Crystal record: AlGaSnBi2 (P42/mmc)

AlGaSnBi2 was modelled from Ga2SnBi2 (I4/mmm) by making a 1 + 1 superlattice of Ga and Al (001) planes (on the ordered crystal's own axes), then rearranging the Al and Ga atoms into a pattern of space group P42/mmc.

Method
We optimised the atoms and lattice with plane-wave PBEsol in VASP, keeping the symmetry. We then ran the hybrid HSE06 (VASP) on the result. For comparison we relaxed it with the machine-learned potential PET-OMat-S.

Computing times, on virtual CPUs of a shared Intel Xeon server
Method | k-points | One run
PBEsol (VASP) | 8×8×2 | not given
r2SCAN (GPAW) | 8×8×2 | 3.3 min on 8 CPUs
r2SCAN-L (VASP) | 8×8×2 | not given
HSE06 (VASP) | 8×8×2 | not given
PET-OMat-S | n/a | under 1 s on 1 CPU
One run is the wall time to compute the 10-atom cell from scratch, at fixed geometry with those k-points, plus any analysis of its bands, orbitals and charges, which differs between methods. HSE06 (VASP) takes its exact exchange from every second k-point along each axis.

A machine-learned potential finds that this structure, once disturbed, distorts and gains at least 11 meV per atom. HSE06 tends to make a metal's bands too wide and its moments too large, so a GGA is often nearer to measurement. The density of states is a broadened average over interpolated bands, and can be 20% or more from the value at the Fermi level itself. The k-mesh alone can make changes of about 3% in the density of states, so its trend here is hardly resolved.

Structure
The crystal is tetragonal (P42/mmc). Its primitive cell in POSCAR format:
AlGaSnBi2
1.0
3.8109 0 0
0 3.8109 0
0 0 17.5244
Al Ga Sn Bi
2 2 2 4
Direct
0 0.5 0.25
0 0.5 0.75
0.5 0 0.75
0.5 0 0.25
0 0 0
0.5 0.5 0.5
0 0 0.3933
0.5 0.5 0.8933
0.5 0.5 0.1067
0 0 0.6067

Stability
At 0 K, PET-OMat-S finds a vibration that is very soft or unstable. In PBEsol it is unstable against its elements.

Properties
Property | PBEsol | HSE06 | PET-OMat-S
Formation energy (eV/atom) | 0.119 | n/a | 0.155
Volume per atom (Å³) | 25.45 | n/a | 26.67
Bulk modulus (GPa) | n/a | n/a | 47
Density of states within 0.4 eV of E_F (states/eV per atom) | 0.50 | 0.42 | n/a

It has no band gap in PBEsol. It has none in HSE06 either.